Relaxed structures: CeCuCd

In CeCuCd, every Cu atom was replaced by Ni, Zn or Ag. Each began in the structure of CeCuCd, and the atoms and the lattice relaxed within its symmetry.

CeCuCd (P-62m), spin-polarized, relaxed in PBEsol:
{"group": "P-62m", "cell": {"a": 7.081, "c": 4.264}, "sites": [["Cd", "3g", 0, 0.2412, 0.5], ["Ce", "3f", 0, 0.5776, 0], ["Cu", "1a", 0, 0, 0], ["Cu", "2d", "1/3", "2/3", 0.5]]}

CeAgCd (P-62m), held on the lattice of CeCuCd, relaxed in PBEsol:
{"group": "P-62m", "cell": {"a": 7.081, "c": 4.264}, "sites": [["Ag", "1a", 0, 0, 0], ["Ag", "2d", "1/3", "2/3", 0.5], ["Cd", "3g", 0, 0.2408, 0.5], ["Ce", "3f", 0, 0.5746, 0]]}
